Relaxed structures: MgLa6Al

A uniaxial stress strained MgLa6Al along [001]. Positive strain is tensile. The atoms and the rest of the lattice relaxed, so that the only stress is the imposed one.

MgLa6Al (P4/mmm), +1% uniaxial strain along [001], relaxed in PBEsol:
{"group": "P4/mmm", "cell": {"a": 4.936, "c": 9.997}, "sites": [["Al", "1a", 0, 0, 0], ["La", "1c", 0.5, 0.5, 0], ["La", "1d", 0.5, 0.5, 0.5], ["La", "4i", 0, 0.5, 0.2411], ["Mg", "1b", 0, 0, 0.5]]}

MgLa6Al (P4/mmm), +2% uniaxial strain along [001], relaxed in PBEsol:
{"group": "P4/mmm", "cell": {"a": 4.921, "c": 10.096}, "sites": [["Al", "1a", 0, 0, 0], ["La", "1c", 0.5, 0.5, 0], ["La", "1d", 0.5, 0.5, 0.5], ["La", "4i", 0, 0.5, 0.2409], ["Mg", "1b", 0, 0, 0.5]]}

MgLa6Al (P4/mmm), +3% uniaxial strain along [001], relaxed in PBEsol:
{"group": "P4/mmm", "cell": {"a": 4.906, "c": 10.195}, "sites": [["Al", "1a", 0, 0, 0], ["La", "1c", 0.5, 0.5, 0], ["La", "1d", 0.5, 0.5, 0.5], ["La", "4i", 0, 0.5, 0.2406], ["Mg", "1b", 0, 0, 0.5]]}

MgLa6Al (P4/mmm), +3% uniaxial strain along [001], other dimensions held, relaxed in PBEsol:
{"group": "P4/mmm", "cell": {"a": 4.951, "c": 10.195}, "sites": [["Al", "1a", 0, 0, 0], ["La", "1c", 0.5, 0.5, 0], ["La", "1d", 0.5, 0.5, 0.5], ["La", "4i", 0, 0.5, 0.2403], ["Mg", "1b", 0, 0, 0.5]]}
